Relaxed structures: Cu2ZnSiS4

In Cu2ZnSiS4, every Zn atom was replaced by Mg, Co, Cd or Hg. Each began in the structure of Cu2ZnSiS4, and the atoms and the lattice relaxed within its symmetry.

Cu2ZnSiS4 (Pc), relaxed in N12 (VASP):
{"group": "Pc", "cell": {"a": 6.064, "b": 6.328, "c": 9.515, "beta": 129.54}, "sites": [["Cu", "2a", 0.2438, 0.3285, 0.7489], ["Cu", "2a", 0.9978, 0.1532, 0.9982], ["S", "2a", 0.1547, 0.1762, 0.5007], ["S", "2a", 0.3746, 0.3284, 0.2583], ["S", "2a", 0.617, 0.1403, 0.9933], ["S", "2a", 0.8563, 0.3255, 0.7359], ["Si", "2a", 0.5002, 0.1736, 0.497], ["Zn", "2a", 0.7443, 0.3256, 0.2446]]}

Cu2ZnSiS4 (Pc), relaxed in r2SCAN+rVV10 (our DFT code):
{"group": "Pc", "cell": {"a": 6.094, "b": 6.343, "c": 9.536, "beta": 129.69}, "sites": [["Cu", "2a", 0.2423, 0.3289, 0.7488], ["Cu", "2a", 0.9971, 0.1547, 0.9981], ["S", "2a", 0.1534, 0.1747, 0.5015], ["S", "2a", 0.3728, 0.3304, 0.2559], ["S", "2a", 0.6184, 0.1429, 0.9925], ["S", "2a", 0.8607, 0.3266, 0.7385], ["Si", "2a", 0.5005, 0.1732, 0.497], ["Zn", "2a", 0.7436, 0.3253, 0.2446]]}

Cu2ZnSiS4 (Pc), relaxed in HSE12s (our DFT code):
{"group": "Pc", "cell": {"a": 6.154, "b": 6.423, "c": 9.679, "beta": 129.41}, "sites": [["Cu", "2a", 0.2439, 0.3276, 0.7491], ["Cu", "2a", 0.9988, 0.152, 0.9985], ["S", "2a", 0.156, 0.1792, 0.4992], ["S", "2a", 0.3789, 0.3266, 0.2614], ["S", "2a", 0.6159, 0.137, 0.9947], ["S", "2a", 0.8506, 0.3268, 0.7327], ["Si", "2a", 0.5004, 0.1748, 0.497], ["Zn", "2a", 0.7444, 0.324, 0.2441]]}

Cu2ZnSiS4 (Pc), relaxed in vdW-DF-cx (SIESTA):
{"group": "Pc", "cell": {"a": 6.142, "b": 6.404, "c": 9.609, "beta": 129.69}, "sites": [["Cu", "2a", 0.2432, 0.3285, 0.7498], ["Cu", "2a", 0.9985, 0.1539, 0.9979], ["S", "2a", 0.1521, 0.1743, 0.5028], ["S", "2a", 0.3694, 0.332, 0.2536], ["S", "2a", 0.619, 0.1438, 0.991], ["S", "2a", 0.8633, 0.327, 0.7406], ["Si", "2a", 0.5, 0.1736, 0.497], ["Zn", "2a", 0.7433, 0.324, 0.244]]}

Cu2MgSiS4 (Pc), relaxed in PBEsol (our DFT code):
{"group": "Pc", "cell": {"a": 6.156, "b": 6.479, "c": 9.564, "beta": 129.84}, "sites": [["Cu", "2a", 0.0036, 0.1521, 0.5023], ["Cu", "2a", 0.7445, 0.3265, 0.7498], ["Mg", "2a", 0.2548, 0.3282, 0.2568], ["S", "2a", 0.1443, 0.1666, 0.9895], ["S", "2a", 0.388, 0.3149, 0.7603], ["S", "2a", 0.6491, 0.1356, 0.5161], ["S", "2a", 0.8447, 0.3359, 0.245], ["Si", "2a", 0.5062, 0.1708, 0.0033]]}

Cu2MgSiS4 (Pc), relaxed in r2SCAN (our DFT code):
{"group": "Pc", "cell": {"a": 6.19, "b": 6.509, "c": 9.643, "beta": 129.77}, "sites": [["Cu", "2a", 0.0024, 0.1521, 0.502], ["Cu", "2a", 0.7447, 0.3262, 0.7503], ["Mg", "2a", 0.2555, 0.3281, 0.2563], ["S", "2a", 0.149, 0.1688, 0.9917], ["S", "2a", 0.3888, 0.3157, 0.7634], ["S", "2a", 0.6438, 0.1343, 0.5141], ["S", "2a", 0.8447, 0.3335, 0.242], ["Si", "2a", 0.5062, 0.1711, 0.0034]]}

Cu2MgSiS4 (Pc), relaxed in r2SCAN+rVV10 (our DFT code):
{"group": "Pc", "cell": {"a": 6.173, "b": 6.487, "c": 9.606, "beta": 129.83}, "sites": [["Cu", "2a", 0.0023, 0.1526, 0.5019], ["Cu", "2a", 0.7443, 0.3262, 0.7502], ["Mg", "2a", 0.2552, 0.3282, 0.2564], ["S", "2a", 0.1485, 0.1683, 0.9916], ["S", "2a", 0.3885, 0.316, 0.7627], ["S", "2a", 0.6447, 0.1347, 0.5143], ["S", "2a", 0.8454, 0.3342, 0.2427], ["Si", "2a", 0.5063, 0.1711, 0.0034]]}

Cu2MgSiS4 (Pc), relaxed in HSE12s (our DFT code):
{"group": "Pc", "cell": {"a": 6.219, "b": 6.549, "c": 9.747, "beta": 129.59}, "sites": [["Cu", "2a", 0.0028, 0.1499, 0.5014], ["Cu", "2a", 0.745, 0.3255, 0.7501], ["Mg", "2a", 0.2574, 0.3261, 0.2569], ["S", "2a", 0.1558, 0.1739, 0.995], ["S", "2a", 0.3887, 0.3182, 0.7682], ["S", "2a", 0.6361, 0.1301, 0.5113], ["S", "2a", 0.8432, 0.3301, 0.2372], ["Si", "2a", 0.5061, 0.173, 0.0032]]}

Cu2CoSiS4 (Pc), spin-polarized, not the ground state, relaxed in PBEsol (our DFT code):
{"group": "Pc", "cell": {"a": 6.014, "b": 6.265, "c": 9.37, "beta": 129.76}, "sites": [["Co", "2a", 0.7445, 0.3258, 0.243], ["Cu", "2a", 0.2439, 0.3315, 0.7507], ["Cu", "2a", 0.9968, 0.1524, 0.9976], ["S", "2a", 0.1384, 0.1795, 0.4958], ["S", "2a", 0.3812, 0.33, 0.2523], ["S", "2a", 0.6227, 0.1498, 0.998], ["S", "2a", 0.8616, 0.3373, 0.7423], ["Si", "2a", 0.4997, 0.174, 0.4971]]}

Cu2CoSiS4 (Pc), spin-polarized, not the ground state, relaxed in r2SCAN (our DFT code):
{"group": "Pc", "cell": {"a": 6.081, "b": 6.341, "c": 9.5, "beta": 129.69}, "sites": [["Co", "2a", 0.7458, 0.3258, 0.2434], ["Cu", "2a", 0.2435, 0.3307, 0.75], ["Cu", "2a", 0.9966, 0.1526, 0.9979], ["S", "2a", 0.1467, 0.1781, 0.4982], ["S", "2a", 0.3792, 0.3285, 0.2559], ["S", "2a", 0.6194, 0.1448, 0.9958], ["S", "2a", 0.858, 0.3315, 0.7385], ["Si", "2a", 0.4996, 0.1737, 0.4969]]}

Cu2CoSiS4 (Pc), spin-polarized, not the ground state, relaxed in r2SCAN+rVV10 (our DFT code):
{"group": "Pc", "cell": {"a": 6.064, "b": 6.315, "c": 9.46, "beta": 129.73}, "sites": [["Co", "2a", 0.7454, 0.3257, 0.2434], ["Cu", "2a", 0.2432, 0.3307, 0.7502], ["Cu", "2a", 0.9964, 0.1529, 0.9978], ["S", "2a", 0.1465, 0.1779, 0.4984], ["S", "2a", 0.3786, 0.329, 0.2552], ["S", "2a", 0.6199, 0.1453, 0.9957], ["S", "2a", 0.859, 0.3319, 0.7392], ["Si", "2a", 0.4996, 0.1737, 0.4969]]}

Cu2CoSiS4 (Pc), spin-polarized, not the ground state, relaxed in HSE12s (our DFT code):
{"group": "Pc", "cell": {"a": 6.155, "b": 6.436, "c": 9.668, "beta": 129.46}, "sites": [["Co", "2a", 0.7456, 0.3248, 0.2435], ["Cu", "2a", 0.2441, 0.3283, 0.7496], ["Cu", "2a", 0.9987, 0.1512, 0.9984], ["S", "2a", 0.1554, 0.1796, 0.4991], ["S", "2a", 0.3792, 0.3264, 0.2616], ["S", "2a", 0.6158, 0.1368, 0.9949], ["S", "2a", 0.8502, 0.3269, 0.7328], ["Si", "2a", 0.5, 0.1744, 0.497]]}

Cu2CdSiS4 (Pc), relaxed in PBEsol (our DFT code):
{"group": "Pc", "cell": {"a": 6.211, "b": 6.511, "c": 9.637, "beta": 129.87}, "sites": [["Cd", "2a", 0.2502, 0.3278, 0.2571], ["Cu", "2a", 0.0052, 0.152, 0.5024], ["Cu", "2a", 0.744, 0.3225, 0.7493], ["S", "2a", 0.1431, 0.1628, 0.9844], ["S", "2a", 0.3915, 0.3086, 0.7601], ["S", "2a", 0.6589, 0.1318, 0.521], ["S", "2a", 0.8352, 0.339, 0.2455], ["Si", "2a", 0.507, 0.1711, 0.0035]]}

Cu2CdSiS4 (Pc), relaxed in r2SCAN (our DFT code):
{"group": "Pc", "cell": {"a": 6.259, "b": 6.565, "c": 9.72, "beta": 129.84}, "sites": [["Cd", "2a", 0.2511, 0.3279, 0.2573], ["Cu", "2a", 0.0045, 0.1512, 0.5022], ["Cu", "2a", 0.7438, 0.3218, 0.7494], ["S", "2a", 0.1476, 0.1638, 0.9853], ["S", "2a", 0.393, 0.3078, 0.7631], ["S", "2a", 0.6563, 0.1286, 0.5203], ["S", "2a", 0.832, 0.3377, 0.2421], ["Si", "2a", 0.5069, 0.1713, 0.0035]]}

Cu2CdSiS4 (Pc), relaxed in r2SCAN+rVV10 (our DFT code):
{"group": "Pc", "cell": {"a": 6.24, "b": 6.538, "c": 9.674, "beta": 129.9}, "sites": [["Cd", "2a", 0.2503, 0.3277, 0.2575], ["Cu", "2a", 0.0048, 0.152, 0.5022], ["Cu", "2a", 0.7433, 0.3217, 0.7492], ["S", "2a", 0.1471, 0.1633, 0.9852], ["S", "2a", 0.3927, 0.3085, 0.7623], ["S", "2a", 0.6574, 0.1288, 0.5204], ["S", "2a", 0.8326, 0.3386, 0.243], ["Si", "2a", 0.507, 0.1715, 0.0035]]}

Cu2CdSiS4 (Pc), relaxed in HSE12s (our DFT code):
{"group": "Pc", "cell": {"a": 6.291, "b": 6.615, "c": 9.834, "beta": 129.68}, "sites": [["Cd", "2a", 0.2541, 0.3262, 0.2574], ["Cu", "2a", 0.0043, 0.1486, 0.5017], ["Cu", "2a", 0.7441, 0.322, 0.7494], ["S", "2a", 0.1539, 0.1688, 0.9883], ["S", "2a", 0.3931, 0.31, 0.7683], ["S", "2a", 0.6479, 0.1249, 0.5176], ["S", "2a", 0.831, 0.3334, 0.237], ["Si", "2a", 0.5067, 0.1728, 0.0034]]}

Cu2HgSiS4 (Pc), relaxed in PBEsol (our DFT code):
{"group": "Pc", "cell": {"a": 6.233, "b": 6.515, "c": 9.658, "beta": 129.95}, "sites": [["Cu", "2a", 0.0065, 0.1511, 0.5023], ["Cu", "2a", 0.7442, 0.3204, 0.7492], ["Hg", "2a", 0.2457, 0.3279, 0.2581], ["S", "2a", 0.1441, 0.162, 0.9834], ["S", "2a", 0.3928, 0.3066, 0.7593], ["S", "2a", 0.6631, 0.1307, 0.5222], ["S", "2a", 0.8315, 0.3406, 0.2458], ["Si", "2a", 0.5073, 0.1711, 0.0029]]}

Cu2HgSiS4 (Pc), relaxed in r2SCAN (our DFT code):
{"group": "Pc", "cell": {"a": 6.284, "b": 6.568, "c": 9.736, "beta": 129.92}, "sites": [["Cu", "2a", 0.006, 0.15, 0.5022], ["Cu", "2a", 0.7441, 0.3195, 0.7493], ["Hg", "2a", 0.246, 0.3282, 0.2589], ["S", "2a", 0.1489, 0.1631, 0.9843], ["S", "2a", 0.3944, 0.3059, 0.762], ["S", "2a", 0.6609, 0.1273, 0.5216], ["S", "2a", 0.8279, 0.3393, 0.2425], ["Si", "2a", 0.507, 0.1714, 0.0026]]}

Cu2HgSiS4 (Pc), relaxed in N12 (VASP):
{"group": "Pc", "cell": {"a": 6.235, "b": 6.531, "c": 9.69, "beta": 129.86}, "sites": [["Cu", "2a", 0.0062, 0.1492, 0.5023], ["Cu", "2a", 0.7443, 0.3195, 0.7494], ["Hg", "2a", 0.2478, 0.328, 0.2581], ["S", "2a", 0.1503, 0.1638, 0.9843], ["S", "2a", 0.3947, 0.3051, 0.7643], ["S", "2a", 0.6585, 0.1254, 0.5214], ["S", "2a", 0.8263, 0.3375, 0.2404], ["Si", "2a", 0.5071, 0.1717, 0.003]]}

Cu2HgSiS4 (Pc), relaxed in r2SCAN+rVV10 (our DFT code):
{"group": "Pc", "cell": {"a": 6.265, "b": 6.538, "c": 9.687, "beta": 129.99}, "sites": [["Cu", "2a", 0.0062, 0.1509, 0.502], ["Cu", "2a", 0.7437, 0.3193, 0.7491], ["Hg", "2a", 0.245, 0.3278, 0.2592], ["S", "2a", 0.1487, 0.1628, 0.9843], ["S", "2a", 0.394, 0.3067, 0.7611], ["S", "2a", 0.6621, 0.1275, 0.5216], ["S", "2a", 0.8285, 0.3403, 0.2433], ["Si", "2a", 0.507, 0.1716, 0.0026]]}

Cu2HgSiS4 (Pc), relaxed in HSE12s (our DFT code):
{"group": "Pc", "cell": {"a": 6.309, "b": 6.613, "c": 9.846, "beta": 129.76}, "sites": [["Cu", "2a", 0.0055, 0.148, 0.502], ["Cu", "2a", 0.7441, 0.3209, 0.7493], ["Hg", "2a", 0.2505, 0.3261, 0.2581], ["S", "2a", 0.1546, 0.1683, 0.9875], ["S", "2a", 0.3938, 0.3091, 0.7676], ["S", "2a", 0.6506, 0.1242, 0.5183], ["S", "2a", 0.8292, 0.3343, 0.2374], ["Si", "2a", 0.5068, 0.1731, 0.0029]]}

Cu2HgSiS4 (Pc), relaxed in vdW-DF-cx (SIESTA):
{"group": "Pc", "cell": {"a": 6.311, "b": 6.592, "c": 9.739, "beta": 130.01}, "sites": [["Cu", "2a", 0.0098, 0.1509, 0.5021], ["Cu", "2a", 0.7411, 0.3171, 0.7476], ["Hg", "2a", 0.245, 0.3231, 0.2604], ["S", "2a", 0.1455, 0.1628, 0.9838], ["S", "2a", 0.3909, 0.3108, 0.7588], ["S", "2a", 0.6659, 0.1272, 0.5221], ["S", "2a", 0.8299, 0.3433, 0.2457], ["Si", "2a", 0.5069, 0.173, 0.0026]]}

Cu2CdSiS4 (Pc), held on the lattice of Cu2ZnSiS4, relaxed in HSE06 (our DFT code):
{"group": "Pc", "cell": {"a": 6.147, "b": 6.416, "c": 9.653, "beta": 129.49}, "sites": [["Cd", "2a", 0.7378, 0.3241, 0.2431], ["Cu", "2a", 0.0029, 0.1538, 0.9984], ["Cu", "2a", 0.2444, 0.3214, 0.751], ["S", "2a", 0.1754, 0.1671, 0.514], ["S", "2a", 0.3506, 0.3361, 0.2591], ["S", "2a", 0.6151, 0.1309, 0.9798], ["S", "2a", 0.8621, 0.3088, 0.735], ["Si", "2a", 0.5004, 0.1721, 0.4964]]}

Cu2CdSiS4 (Pc), held on the lattice of Cu2ZnSiS4, relaxed in PBEsol (our DFT code):
{"group": "Pc", "cell": {"a": 6.071, "b": 6.329, "c": 9.5, "beta": 129.71}, "sites": [["Cd", "2a", 0.7349, 0.3236, 0.2432], ["Cu", "2a", 0.0027, 0.1553, 0.9976], ["Cu", "2a", 0.2453, 0.3209, 0.7519], ["S", "2a", 0.1734, 0.1636, 0.5165], ["S", "2a", 0.3417, 0.3403, 0.2529], ["S", "2a", 0.6188, 0.1346, 0.9781], ["S", "2a", 0.8715, 0.3098, 0.7405], ["Si", "2a", 0.5006, 0.1721, 0.4963]]}

Cu2CdSiS4 (Pc), held on the lattice of Cu2ZnSiS4, relaxed in r2SCAN (our DFT code):
{"group": "Pc", "cell": {"a": 6.112, "b": 6.369, "c": 9.574, "beta": 129.64}, "sites": [["Cd", "2a", 0.7361, 0.3245, 0.2435], ["Cu", "2a", 0.0021, 0.1556, 0.9978], ["Cu", "2a", 0.2448, 0.3208, 0.7513], ["S", "2a", 0.1756, 0.164, 0.5158], ["S", "2a", 0.3447, 0.3387, 0.2559], ["S", "2a", 0.6171, 0.1327, 0.9785], ["S", "2a", 0.868, 0.308, 0.7377], ["Si", "2a", 0.5003, 0.1716, 0.4963]]}

Cu2CdSiS4 (Pc), held on the lattice of Cu2ZnSiS4, relaxed in r2SCAN+rVV10 (our DFT code):
{"group": "Pc", "cell": {"a": 6.094, "b": 6.343, "c": 9.536, "beta": 129.69}, "sites": [["Cd", "2a", 0.735, 0.3236, 0.2433], ["Cu", "2a", 0.0027, 0.1564, 0.9979], ["Cu", "2a", 0.2446, 0.3201, 0.7516], ["S", "2a", 0.1755, 0.1636, 0.5159], ["S", "2a", 0.3439, 0.3398, 0.2553], ["S", "2a", 0.6181, 0.1327, 0.9783], ["S", "2a", 0.8687, 0.309, 0.7383], ["Si", "2a", 0.5004, 0.1721, 0.4963]]}

Cu2CdSiS4 (Pc), held on the lattice of Cu2ZnSiS4, relaxed in HSE12s (our DFT code):
{"group": "Pc", "cell": {"a": 6.154, "b": 6.423, "c": 9.678, "beta": 129.4}, "sites": [["Cd", "2a", 0.7389, 0.324, 0.2432], ["Cu", "2a", 0.003, 0.1536, 0.9985], ["Cu", "2a", 0.2446, 0.3215, 0.751], ["S", "2a", 0.1757, 0.1685, 0.5131], ["S", "2a", 0.3534, 0.3347, 0.2608], ["S", "2a", 0.6142, 0.13, 0.9806], ["S", "2a", 0.859, 0.3089, 0.7331], ["Si", "2a", 0.5001, 0.1722, 0.4964]]}
